Relaxed structures: TiSnS3Se

In TiSnS3Se, every Ti atom was replaced by Zr, Hf or W. Each began in the structure of TiSnS3Se, and the atoms and the lattice relaxed within its symmetry.

TiSnS3Se (P3m1), relaxed in rev-vdW-DF2 (VASP):
{"group": "P3m1", "cell": {"a": 3.581, "c": 11.756}, "sites": [["S", "1b", "1/3", "2/3", 0.1209], ["S", "1b", "1/3", "2/3", 0.6261], ["S", "1c", "2/3", "1/3", 0.3675], ["Se", "1c", "2/3", "1/3", 0.8773], ["Sn", "1a", 0, 0, 0.4967], ["Ti", "1a", 0, 0, 0.0116]]}

ZrSnS3Se (P3m1), relaxed in rev-vdW-DF2 (VASP):
{"group": "P3m1", "cell": {"a": 3.699, "c": 11.81}, "sites": [["S", "1b", "1/3", "2/3", 0.128], ["S", "1b", "1/3", "2/3", 0.6235], ["S", "1c", "2/3", "1/3", 0.3729], ["Se", "1c", "2/3", "1/3", 0.8688], ["Sn", "1a", 0, 0, 0.4981], ["Zr", "1a", 0, 0, 0.0087]]}

HfSnS3Se (P3m1), relaxed in rev-vdW-DF2 (VASP):
{"group": "P3m1", "cell": {"a": 3.68, "c": 11.862}, "sites": [["Hf", "1a", 0, 0, 0.0085], ["S", "1b", "1/3", "2/3", 0.1263], ["S", "1b", "1/3", "2/3", 0.6233], ["S", "1c", "2/3", "1/3", 0.3727], ["Se", "1c", "2/3", "1/3", 0.8712], ["Sn", "1a", 0, 0, 0.4979]]}

WSnS3Se (P3m1), unstable to distortion according to a learned potential, relaxed in rev-vdW-DF2 (VASP):
{"group": "P3m1", "cell": {"a": 3.507, "c": 11.847}, "sites": [["S", "1b", "1/3", "2/3", 0.1279], ["S", "1b", "1/3", "2/3", 0.6264], ["S", "1c", "2/3", "1/3", 0.3651], ["Se", "1c", "2/3", "1/3", 0.8742], ["Sn", "1a", 0, 0, 0.4954], ["W", "1a", 0, 0, 0.011]]}

ZrSnS3Se (P3m1), held on the lattice of TiSnS3Se, relaxed in rev-vdW-DF2 (VASP):
{"group": "P3m1", "cell": {"a": 3.58, "c": 11.746}, "sites": [["S", "1b", "1/3", "2/3", 0.1337], ["S", "1b", "1/3", "2/3", 0.6267], ["S", "1c", "2/3", "1/3", 0.3687], ["Se", "1c", "2/3", "1/3", 0.8645], ["Sn", "1a", 0, 0, 0.4975], ["Zr", "1a", 0, 0, 0.0089]]}
